Crystal record: Fe2Cu4SeS3 (Cm)

Fe2Cu4SeS3 was derived from FePd2Se2 (Ibam) by replacing 75% of the Se by S in an ordered pattern, then replacing Pd by Cu.

The geometry is from r2SCAN (our DFT code, 500 eV cutoff) under symmetry constraints. Single-point runs followed with the hybrid HSE06 (our DFT code). Values from PBEsol (our DFT code) and the machine-learned potential PET-OMat-S follow a separate relaxation.

Computing times, on virtual CPUs of a shared AMD EPYC server
Method | k-points | One run
r2SCAN (our DFT code) | 9×9×9 | 2.5 min on 2 CPUs
r2SCAN (VASP) | 9×9×9 | not given
PBEsol (our DFT code) | 9×9×9 | 2.9 min on 1 CPU
r2SCAN+rVV10 (our DFT code) | 9×9×9 | 98 s on 2 CPUs
HSE06 (our DFT code) | 9×9×9 | 2.9 min on 16 CPUs
PET-OMat-S | n/a | under 1 s on 1 CPU
PBEsol+DMFT (w2dynamics) | 8×6×8 | not given
One run is the wall time to compute the 10-atom cell from scratch, at fixed geometry with those k-points, plus any analysis of its bands, orbitals and charges, which differs between methods. DMFT's k-points and times are for primitive cells, which can have fewer atoms, and one run covers its bands and all the iterations of its loop.

The properties listed below are for a state with no moment on Fe. The formation energy's elemental references include the S8 molecule. HSE06 tends to make a metal's bands too wide and its moments too large, so a GGA is often nearer to measurement. The density of states is a broadened average over interpolated bands, and can be 20% or more from the value at the Fermi level itself. A review of the runs doubts the density of states, formation energy and band gap from HSE06 (our DFT code), as the run may have ended in a false, metastable or unconverged electronic or spin state. A review of the runs doubts the density of states from HSE06 (our DFT code), as the k-mesh, or the interpolation on it, may be too coarse.

The crystal is monoclinic, Cm (No. 8), with a = 11.168 Å, b = 5.024 Å, c = 5.603 Å, β = 119.7°. Its sites are Fe 4b (0.4943, 0.253, 0.990); Se 2a (0.6404, 0, 0.369); S 2a (0.3658, 0, 0.641), 2a (0.8636, 0, 0.085), 2a (0.1307, 0, 0.907); Cu 2a (0.8913, 0, 0.513), 2a (0.1220, 0, 0.486), 2a (0.6214, 0, 0.776), 2a (0.3762, 0, 0.242).

At 0 K, PET-OMat-S finds a vibration that is very soft or unstable.

Property | r2SCAN | HSE06 | PBEsol | PET-OMat-S
Formation energy (eV/atom) | −0.126 | n/a | −0.244 | −0.145
Volume per atom (Å³) | 13.65 | n/a | 13.19 | 14.07
Density of states at E_F (states/eV per atom) | 0.43 | 0.23 | 0.48 | n/a

It has no band gap in r2SCAN. It has none in HSE06 either. Dynamical mean-field theory (PBEsol+DMFT in w2dynamics; U = 6.6 eV and J = 0.82 eV on Fe d; a static U of 3 eV on S p and 3 eV on Se p) describes the paramagnet at 600 K. Such results depend on U and J, and some true Mott insulators stay metals. The paramagnet is a Fermi liquid. It has a mass enhancement of 1.4 and no large unscreened d moment.